Relaxed structures: HfW2Ti5C8

One point defect at a time was put into HfW2Ti5C8: Ti vacancy (site 1 of 3); Ti vacancy (site 3 of 3); W vacancy. The perfect cell has 32 atoms. Its lattice was held, and the atoms relaxed.

HfW2Ti5C8 (C2/m), relaxed in PBE:
{"group": "C2/m", "cell": {"a": 20.377, "b": 3.096, "c": 5.361, "beta": 95.04}, "sites": [["C", "4i", 0.0646, 0.5, 0.6813], ["C", "4i", 0.0659, 0, 0.1957], ["C", "4i", 0.1883, 0.5, 0.0622], ["C", "4i", 0.1886, 0, 0.5634], ["Hf", "2b", 0, 0.5, 0], ["Ti", "2c", 0, 0, 0.5], ["Ti", "4i", 0.1261, 0.5, 0.377], ["Ti", "4i", 0.1262, 0, 0.8735], ["W", "4i", 0.2498, 0, 0.2494]]}

A neutral Ti vacancy (site 1 of 3) in HfW2Ti5C8 (C2/m), 32-atom cell, relaxed in r2SCAN:
31
Lattice="-0.4699 -3.0895 5.3299 0.4699 -3.0895 -5.3299 10.1653 1.5448 -0.0005" pbc="T T T"
C 1.708 -3.089 -4.292
W 5.492 -3.053 -4.014
Ti 2.832 -1.547 -3.322
C 6.551 -1.545 -2.998
Ti 10.328 -1.547 -2.685
C 4.041 -3.089 -2.326
Ti 7.802 -3.11 -2.029
C 1.483 -4.631 -1.678
C 1.479 -1.548 -1.68
W 5.257 -4.634 -1.289
W 5.145 -1.544 -1.339
C 8.904 -1.545 -1.044
Ti 2.591 -3.089 -0.676
C 6.325 -3.08 -0.343
C 6.327 -0.009 -0.342
Hf 10.101 -3.106 0.006
Hf 10.099 0.016 0.008
C 3.82 -4.633 0.333
C 3.805 -1.545 0.332
Ti 7.546 -1.546 0.693
C 1.263 -3.092 1.024
W 5.015 -3.121 1.318
C 8.75 -3.039 1.743
C 8.754 -0.051 1.744
Ti 2.394 -1.543 2.009
C 6.145 -1.544 2.325
Ti -0.232 -3.088 2.67
C 3.574 -3.089 3.003
Ti 7.332 -3.07 3.301
C 8.506 -1.546 4.206
Ti 2.133 -3.09 4.658

A neutral Ti vacancy (site 1 of 3) in HfW2Ti5C8 (C2/m), 32-atom cell, relaxed in PBE:
31
Lattice="-0.4708 -3.096 5.3404 0.4708 -3.096 -5.3404 10.1885 1.548 -0.0002" pbc="T T T"
C 1.713 -3.096 -4.299
W 5.5 -3.064 -4.02
Ti 2.844 -1.551 -3.329
C 6.575 -1.548 -3.008
Ti 10.357 -1.551 -2.687
C 4.048 -3.095 -2.331
Ti 7.815 -3.115 -2.031
C 1.482 -4.642 -1.684
C 1.479 -1.551 -1.686
W 5.265 -4.643 -1.297
W 5.163 -1.547 -1.34
C 8.923 -1.549 -1.047
Ti 2.602 -3.096 -0.676
C 6.349 -3.091 -0.34
C 6.35 -0.004 -0.339
Hf 10.128 -3.112 0.006
Hf 10.126 0.014 0.008
C 3.822 -4.642 0.333
C 3.811 -1.549 0.332
Ti 7.563 -1.549 0.693
C 1.264 -3.098 1.03
W 5.024 -3.123 1.322
C 8.762 -3.05 1.745
C 8.766 -0.047 1.746
Ti 2.401 -1.546 2.013
C 6.158 -1.547 2.331
Ti -0.226 -3.094 2.675
C 3.581 -3.096 3.009
Ti 7.344 -3.078 3.309
C 8.517 -1.55 4.216
Ti 2.141 -3.097 4.669

A neutral Ti vacancy (site 3 of 3) in HfW2Ti5C8 (C2/m), 32-atom cell, relaxed in r2SCAN:
{"group": "P-1", "cell": {"a": 6.178, "b": 6.178, "c": 10.282, "alpha": 89.99, "beta": 81.35, "gamma": 60.01}, "sites": [["C", "2i", 0.1238, 0.1939, 0.1401], ["C", "2i", 0.1257, 0.9373, 0.6236], ["C", "2i", 0.1277, 0.4355, 0.6205], ["C", "2i", 0.1298, 0.682, 0.1365], ["C", "2i", 0.3742, 0.5637, 0.3793], ["C", "2i", 0.3749, 0.0623, 0.379], ["C", "2i", 0.3803, 0.3153, 0.8703], ["C", "2i", 0.3864, 0.802, 0.8632], ["Hf", "1c", 0, 0.5, 0], ["Hf", "1d", 0.5, 0, 0], ["Ti", "1e", 0.5, 0.5, 0], ["Ti", "2i", 0.2447, 0.8766, 0.2476], ["Ti", "2i", 0.2453, 0.1209, 0.7518], ["Ti", "2i", 0.2474, 0.6315, 0.7521], ["Ti", "2i", 0.2504, 0.3762, 0.2522], ["W", "2i", 0, 0.7517, 0.5003], ["W", "2i", 0.4999, 0.7502, 0.4984]]}

A neutral Ti vacancy (site 3 of 3) in HfW2Ti5C8 (C2/m), 32-atom cell, relaxed in PBE:
{"group": "P-1", "cell": {"a": 6.191, "b": 6.191, "c": 10.305, "alpha": 89.99, "beta": 81.35, "gamma": 60.01}, "sites": [["C", "2i", 0.1232, 0.1933, 0.1399], ["C", "2i", 0.1258, 0.9372, 0.6236], ["C", "2i", 0.1271, 0.4358, 0.6212], ["C", "2i", 0.1296, 0.6831, 0.136], ["C", "2i", 0.3743, 0.5633, 0.3787], ["C", "2i", 0.3749, 0.0626, 0.3784], ["C", "2i", 0.3804, 0.3152, 0.8698], ["C", "2i", 0.385, 0.8024, 0.8638], ["Hf", "1c", 0, 0.5, 0], ["Hf", "1d", 0.5, 0, 0], ["Ti", "1e", 0.5, 0.5, 0], ["Ti", "2i", 0.2452, 0.8765, 0.2484], ["Ti", "2i", 0.2458, 0.1212, 0.7515], ["Ti", "2i", 0.2479, 0.6306, 0.7515], ["Ti", "2i", 0.2503, 0.3764, 0.2525], ["W", "2i", 0.0001, 0.2485, 0.4997], ["W", "2i", 0.4997, 0.7502, 0.4988]]}

A neutral W vacancy in HfW2Ti5C8 (C2/m), 32-atom cell, relaxed in r2SCAN:
31
Lattice="-0.4699 -3.0895 5.3299 0.4699 -3.0895 -5.3299 10.1653 1.5448 -0.0005" pbc="T T T"
Ti 8.05 -1.545 -4.652
C 1.715 -3.088 -4.294
W 5.401 -3.093 -3.954
Ti 2.889 -1.546 -3.31
C 6.599 -1.544 -3.057
Ti 0.24 -3.088 -2.675
C 4.048 -3.13 -2.359
Ti 7.737 -3.072 -2.017
C 1.466 -4.632 -1.699
C 1.483 -1.546 -1.698
W 5.254 -4.631 -1.275
C 8.897 -1.545 -1.046
Ti 2.689 -3.071 -0.686
Ti 2.685 -0.019 -0.684
C 6.355 -3.151 -0.309
C 6.357 0.059 -0.308
Hf 0.001 -4.631 -0.013
Hf 0.002 -1.548 -0.017
C 3.809 -4.634 0.34
C 3.807 -1.544 0.394
Ti 7.478 -1.543 0.632
C 1.238 -3.092 1.037
W 4.927 -3.087 1.38
C 8.705 -3.088 1.694
C 8.696 -0.003 1.69
Ti 2.344 -1.545 2.005
C 6.115 -1.545 2.334
Ti 9.927 -1.546 2.655
C 3.579 -3.05 2.969
Ti 7.262 -3.108 3.314
C 8.46 -1.544 4.277

A neutral W vacancy in HfW2Ti5C8 (C2/m), 32-atom cell, relaxed in PBE:
31
Lattice="-0.4708 -3.096 5.3404 0.4708 -3.096 -5.3404 10.1885 1.548 -0.0002" pbc="T T T"
Ti 8.069 -1.549 -4.659
C 1.727 -3.094 -4.297
W 5.439 -3.098 -3.997
Ti 2.908 -1.548 -3.31
C 6.608 -1.548 -3.062
Ti 0.237 -3.094 -2.672
C 4.061 -3.137 -2.355
Ti 7.747 -3.081 -2.011
Ti 7.742 -0.016 -2.01
C 1.465 -4.643 -1.701
C 1.484 -1.548 -1.7
W 5.224 -4.644 -1.322
C 8.919 -1.549 -1.045
Ti 2.688 -3.079 -0.681
Ti 2.683 -0.016 -0.68
C 6.366 -3.145 -0.306
C 6.367 0.048 -0.307
Hf 0.001 -4.641 -0.005
Hf 0.001 -1.551 -0.01
C 3.813 -4.644 0.334
C 3.817 -1.548 0.383
Ti 7.506 -1.547 0.647
C 1.248 -3.098 1.044
W 4.968 -3.095 1.344
C 8.723 -3.095 1.703
C 8.714 -0.001 1.699
Ti 2.352 -1.547 2.011
C 6.136 -1.548 2.333
Ti -0.235 -3.099 2.669
C 3.591 -3.054 2.985
C 8.469 -1.548 4.291
